Relaxed structures: SrRh5P2

In SrRh5P2, a fraction x of the Rh atoms was replaced by Co. Every composition used one cell of 8 atoms with 5 of these sites, and the atoms and the lattice relaxed.

SrRh5P2 (Immm), relaxed in PBEsol (our DFT code):
{"group": "Immm", "cell": {"a": 3.854, "b": 6.726, "c": 9.538}, "sites": [["P", "4j", 0, 0.5, 0.2364], ["Rh", "2d", 0, 0.5, 0], ["Rh", "8l", 0, 0.1978, 0.3459], ["Sr", "2a", 0, 0, 0]]}

SrRh5P2 (Immm), relaxed in vdW-DF3-opt2 (Quantum ESPRESSO):
{"group": "Immm", "cell": {"a": 3.895, "b": 6.771, "c": 9.583}, "sites": [["P", "4j", 0, 0.5, 0.2369], ["Rh", "2d", 0, 0.5, 0], ["Rh", "8l", 0, 0.1984, 0.3464], ["Sr", "2a", 0, 0, 0]]}

SrRh5P2 (Immm), relaxed in HSE06 (our DFT code):
{"group": "Immm", "cell": {"a": 3.908, "b": 6.649, "c": 9.641}, "sites": [["P", "4j", 0, 0.5, 0.2316], ["Rh", "2d", 0, 0.5, 0], ["Rh", "8l", 0, 0.1995, 0.3428], ["Sr", "2a", 0, 0, 0]]}

SrCo3Rh2P2 (Cm), relaxed in PBEsol (our DFT code):
{"group": "Cm", "cell": {"a": 11.445, "b": 3.621, "c": 6.491, "beta": 123.74}, "sites": [["Co", "2a", 0.1708, 0.5, 0.4823], ["Co", "2a", 0.3325, 0, 0.1453], ["Co", "2a", 0.3419, 0, 0.5274], ["P", "2a", 0.2412, 0, 0.7341], ["P", "2a", 0.2638, 0.5, 0.2713], ["Rh", "2a", 0.1523, 0.5, 0.8496], ["Rh", "2a", 0.4993, 0.5, 0.4838], ["Sr", "2a", 0.4983, 0.5, 0.0062]]}

SrCo3Rh2P2 (Cm), relaxed in vdW-DF3-opt2 (Quantum ESPRESSO):
{"group": "Cm", "cell": {"a": 11.501, "b": 3.654, "c": 6.521, "beta": 123.77}, "sites": [["Co", "2a", 0.172, 0.5, 0.4843], ["Co", "2a", 0.3315, 0, 0.1438], ["Co", "2a", 0.3429, 0, 0.528], ["P", "2a", 0.242, 0, 0.7344], ["P", "2a", 0.2634, 0.5, 0.2714], ["Rh", "2a", 0.1505, 0.5, 0.849], ["Rh", "2a", 0.4994, 0.5, 0.4822], ["Sr", "2a", 0.4983, 0.5, 0.0069]]}

SrCo3Rh2P2 (Cm), relaxed in HSE06 (our DFT code):
{"group": "Cm", "cell": {"a": 11.465, "b": 3.717, "c": 6.401, "beta": 123.03}, "sites": [["Co", "2a", 0.1769, 0.5, 0.4875], ["Co", "2a", 0.3268, 0, 0.1411], ["Co", "2a", 0.3369, 0, 0.5213], ["P", "2a", 0.236, 0, 0.7279], ["P", "2a", 0.2685, 0.5, 0.2753], ["Rh", "2a", 0.1578, 0.5, 0.855], ["Rh", "2a", 0.4994, 0.5, 0.486], ["Sr", "2a", 0.4976, 0.5, 0.0059]]}

SrCo4RhP2 (Immm), relaxed in PBEsol (our DFT code):
{"group": "Immm", "cell": {"a": 3.545, "b": 6.39, "c": 9.509}, "sites": [["Co", "8l", 0, 0.1876, 0.335], ["P", "4j", 0, 0.5, 0.2397], ["Rh", "2d", 0, 0.5, 0], ["Sr", "2a", 0, 0, 0]]}

SrCo5P2 (Immm), relaxed in PBEsol (our DFT code):
{"group": "Immm", "cell": {"a": 3.533, "b": 6.378, "c": 9.02}, "sites": [["Co", "2d", 0, 0.5, 0], ["Co", "8l", 0, 0.1883, 0.3442], ["P", "4j", 0, 0.5, 0.2365], ["Sr", "2a", 0, 0, 0]]}

SrCo5P2 (Immm), relaxed in HSE06 (our DFT code):
{"group": "Immm", "cell": {"a": 3.67, "b": 6.261, "c": 9.047}, "sites": [["Co", "2d", 0, 0.5, 0], ["Co", "8l", 0, 0.1872, 0.3365], ["P", "4j", 0, 0.5, 0.2313], ["Sr", "2a", 0, 0, 0]]}
